Relaxed structures: Ag2ZnAsS4

In Ag2ZnAsS4, one As atom in 4 was replaced by Si, Ge or Se. All runs used one cell of 32 atoms, in which the atoms and the lattice relaxed.

Ag2ZnAsS4 (I-4), relaxed in r2SCAN+SOC:
{"group": "I-4", "cell": {"a": 5.78, "c": 10.645}, "sites": [["Ag", "2a", 0, 0, 0], ["Ag", "2d", 0, 0.5, 0.75], ["As", "2c", 0, 0.5, 0.25], ["S", "8g", 0.2218, 0.2491, 0.3757], ["Zn", "2b", 0, 0, 0.5]]}

Si substituting for As in Ag2ZnAsS4 (I-4), 1 in 4, relaxed in r2SCAN:
{"group": "I-4", "cell": {"a": 8.209, "c": 20.754}, "sites": [["Ag", "4e", 0, 0, 0.2604], ["Ag", "4f", 0, 0.5, 0.0075], ["Ag", "8g", 0.2417, 0.2443, 0.3715], ["As", "2a", 0, 0, 0], ["As", "2b", 0, 0, 0.5], ["As", "2c", 0, 0.5, 0.25], ["S", "8g", 0.0064, 0.7753, 0.9402], ["S", "8g", 0.0081, 0.2515, 0.192], ["S", "8g", 0.022, 0.2907, 0.6886], ["S", "8g", 0.024, 0.7609, 0.4318], ["Si", "2d", 0, 0.5, 0.75], ["Zn", "8g", 0.2371, 0.241, 0.1281]]}

Si substituting for As in Ag2ZnAsS4 (I-4), 1 in 4, relaxed in PBEsol:
{"group": "I-4", "cell": {"a": 8.013, "c": 21.13}, "sites": [["Ag", "4e", 0, 0, 0.2503], ["Ag", "4f", 0, 0.5, 0.0043], ["Ag", "8g", 0.2482, 0.2483, 0.3738], ["As", "2a", 0, 0, 0], ["As", "2b", 0, 0, 0.5], ["As", "2c", 0, 0.5, 0.25], ["S", "8g", 0.0077, 0.7563, 0.9381], ["S", "8g", 0.012, 0.2792, 0.6919], ["S", "8g", 0.0125, 0.258, 0.1872], ["S", "8g", 0.0174, 0.7644, 0.4337], ["Si", "2d", 0, 0.5, 0.75], ["Zn", "8g", 0.2402, 0.7465, 0.8732]]}

Ge substituting for As in Ag2ZnAsS4 (I-4), 1 in 4, relaxed in r2SCAN:
{"group": "I-4", "cell": {"a": 8.207, "c": 20.937}, "sites": [["Ag", "4e", 0, 0, 0.2597], ["Ag", "4f", 0, 0.5, 0.0053], ["Ag", "8g", 0.2419, 0.2483, 0.3729], ["As", "2a", 0, 0, 0], ["As", "2b", 0, 0, 0.5], ["As", "2c", 0, 0.5, 0.25], ["Ge", "2d", 0, 0.5, 0.75], ["S", "8g", 0.0077, 0.7763, 0.94], ["S", "8g", 0.0092, 0.2518, 0.1915], ["S", "8g", 0.0204, 0.2826, 0.6856], ["S", "8g", 0.0226, 0.7594, 0.4334], ["Zn", "8g", 0.2365, 0.2441, 0.1271]]}

Ge substituting for As in Ag2ZnAsS4 (I-4), 1 in 4, relaxed in PBEsol:
{"group": "I-4", "cell": {"a": 8.024, "c": 21.241}, "sites": [["Ag", "4e", 0, 0, 0.2503], ["Ag", "4f", 0, 0.5, 0.0026], ["Ag", "8g", 0.2474, 0.2512, 0.3749], ["As", "2a", 0, 0, 0], ["As", "2b", 0, 0, 0.5], ["As", "2c", 0, 0.5, 0.25], ["Ge", "2d", 0, 0.5, 0.75], ["S", "8g", 0.0084, 0.7583, 0.9383], ["S", "8g", 0.011, 0.2707, 0.6889], ["S", "8g", 0.0129, 0.2568, 0.1867], ["S", "8g", 0.0167, 0.7633, 0.4352], ["Zn", "8g", 0.2425, 0.7486, 0.874]]}

Se substituting for As in Ag2ZnAsS4 (I-4), 1 in 4, relaxed in r2SCAN:
{"group": "I-4", "cell": {"a": 8.194, "c": 21.331}, "sites": [["Ag", "4e", 0, 0, 0.2617], ["Ag", "4f", 0, 0.5, 0.5001], ["Ag", "8g", 0.2421, 0.2568, 0.3743], ["As", "2a", 0, 0, 0], ["As", "2b", 0, 0, 0.5], ["As", "2c", 0, 0.5, 0.25], ["S", "8g", 0.0105, 0.7786, 0.9396], ["S", "8g", 0.0132, 0.2512, 0.1914], ["S", "8g", 0.0172, 0.2682, 0.6784], ["S", "8g", 0.0181, 0.755, 0.4368], ["Se", "2d", 0, 0.5, 0.75], ["Zn", "8g", 0.2349, 0.2517, 0.1248]]}

Se substituting for As in Ag2ZnAsS4 (I-4), 1 in 4, relaxed in PBEsol:
{"group": "I-4", "cell": {"a": 8.042, "c": 21.459}, "sites": [["Ag", "4e", 0, 0, 0.2505], ["Ag", "4f", 0, 0.5, 0.501], ["Ag", "8g", 0.245, 0.7483, 0.1244], ["As", "2a", 0, 0, 0], ["As", "2b", 0, 0, 0.5], ["As", "2c", 0, 0.5, 0.25], ["S", "8g", 0.0099, 0.255, 0.6838], ["S", "8g", 0.0113, 0.7615, 0.9372], ["S", "8g", 0.0127, 0.7591, 0.4377], ["S", "8g", 0.0145, 0.2578, 0.1867], ["Se", "2d", 0, 0.5, 0.75], ["Zn", "8g", 0.2496, 0.7497, 0.3757]]}

Se substituting for As in Ag2ZnAsS4 (I-4), 1 in 4, relaxed in r2SCAN+SOC:
{"group": "I-4", "cell": {"a": 8.189, "c": 21.346}, "sites": [["Ag", "4e", 0, 0, 0.2615], ["Ag", "4f", 0, 0.5, 0.5001], ["Ag", "8g", 0.2422, 0.2569, 0.3741], ["As", "2a", 0, 0, 0], ["As", "2b", 0, 0, 0.5], ["As", "2c", 0, 0.5, 0.25], ["S", "8g", 0.0105, 0.7785, 0.9396], ["S", "8g", 0.0133, 0.2513, 0.1913], ["S", "8g", 0.017, 0.2679, 0.6785], ["S", "8g", 0.0179, 0.755, 0.4368], ["Se", "2d", 0, 0.5, 0.75], ["Zn", "8g", 0.2352, 0.2518, 0.1247]]}
